Relaxed structures: CdMnTe2

In CdMnTe2, every Cd atom was replaced by Zn or Hg. Each began in the structure of CdMnTe2, and the atoms and the lattice relaxed within its symmetry.

ZnMnTe2 (Pmmm), held on the lattice of CdMnTe2, spin-polarized, relaxed in PBEsol (GPAW):
{"group": "Pmmm", "cell": {"a": 4.109, "b": 4.134, "c": 5.872}, "sites": [["Mn", "1h", 0.5, 0.5, 0.5], ["Te", "1c", 0, 0, 0.5], ["Te", "1f", 0.5, 0.5, 0], ["Zn", "1a", 0, 0, 0]]}
